Relaxed structures: WGeSi

The amount of V in WGeSi was varied, by putting it in place of one W atom in cells of 27 and 15 atoms. In each cell the atoms and the lattice relaxed.

V substituting for W in WGeSi (I4mm), 11.1% V, relaxed in PBEsol (GPAW):
{"group": "I4mm", "cell": {"a": 9.748, "c": 8.01}, "sites": [["Ge", "2a", 0, 0, 0.9962], ["Ge", "8c", 0.1643, 0.1643, 0.5028], ["Ge", "8d", 0, 0.333, 0.001], ["Si", "2a", 0, 0, 0.3288], ["Si", "8c", 0.1659, 0.1659, 0.8282], ["Si", "8d", 0, 0.3329, 0.3295], ["V", "2a", 0, 0, 0.6695], ["W", "8c", 0.1667, 0.1667, 0.1698], ["W", "8d", 0, 0.3339, 0.67]]}

V substituting for W in WGeSi (I4mm), 20% V, relaxed in PBEsol (GPAW):
{"group": "I4", "cell": {"a": 7.252, "c": 8.005}, "sites": [["Ge", "2a", 0, 0, 0.4701], ["Ge", "8c", 0.0972, 0.2956, 0.964], ["Si", "2a", 0, 0, 0.1368], ["Si", "8c", 0.0973, 0.2974, 0.6382], ["V", "2a", 0, 0, 0.7973], ["W", "8c", 0.1001, 0.2992, 0.2967]]}
